SbAsTe3 (Pnma)

The starting structure is a calculated one from the Alexandria database (agm005830022).

Method
VASP relaxed the cell in HSE06+D3, with PBE PAW potentials (As, Sb_GW, Te_GW), a 370 eV cutoff, Gaussian smearing of 0.02 eV, 25% exact exchange screened at 0.2 1/Å, Pulay mixing, and energies, forces and stresses corrected to twice the k-points along each axis by r2SCAN's change. A copy was also relaxed with r2SCAN+D3(BJ) (our DFT code) and the machine-learned potential PET-OMAD-S+D3(BJ).

Computing times, on virtual CPUs of a shared AMD EPYC server
Method | k-points | One run
HSE06+D3 (VASP) | 2×4×2 | not given
r2SCAN+D3(BJ) (our DFT code) | 2×5×2 | 1.9 min on 2 CPUs
r2SCAN+D3(BJ)-ATM (our DFT code) | 2×5×2 | 50 s on 2 CPUs
TASK (VASP) | 2×5×2 | not given
sX-LDA (VASP) | 2×4×2 | not given
PET-OMAD-S+D3(BJ) | n/a | under 1 s on 1 CPU
One run is the wall time to compute the 20-atom cell from scratch, at fixed geometry with those k-points, plus any analysis of its bands, orbitals and charges, which differs between methods. Semilocal runs correct the energies, forces and stresses of HSE06+D3 (VASP) and sX-LDA (VASP) for a coarse k-mesh, and a single run's time leaves them out.

Spin-orbit coupling is left out of the properties listed below, though the crystal holds Sb and Te. HSE06+D3 (VASP): In tests on layered crystals, this functional mostly had a layer's own lattice within 1%, but put the layers 2 to 3% too far apart. The HSE06+D3 k-mesh is coarse, which can put its gap about 0.05 eV off.

Structure
{"space_group": "Pnma (No. 62)", "abc_angstrom": [10.221, 4.103, 14.787], "angles": [90, 90, 90], "sites": [["As", "4c", 0.1454, 0.25, 0.4517], ["Sb", "4c", 0.0402, 0.25, 0.8663], ["Te", "4c", 0.0056, 0.25, 0.6186], ["Te", "4c", 0.173, 0.25, 0.0325], ["Te", "4c", 0.2933, 0.25, 0.2888]]}

Properties
Property | HSE06+D3 | r2SCAN+D3(BJ) | PET-OMAD-S+D3(BJ)
Band gap (eV) | 0.79 | 0.59 | n/a
Formation energy (eV/atom) | n/a | −0.052 | −0.046
Volume per atom (Å³) | 31.01 | 31.49 | 27.80
Bulk modulus (GPa) | n/a | n/a | 35
Harmonic-mean electron mass (m_e) | n/a | 0.164 | n/a

Stability
At 0 K, rVV10 in our DFT code finds no imaginary vibration at the zone centre.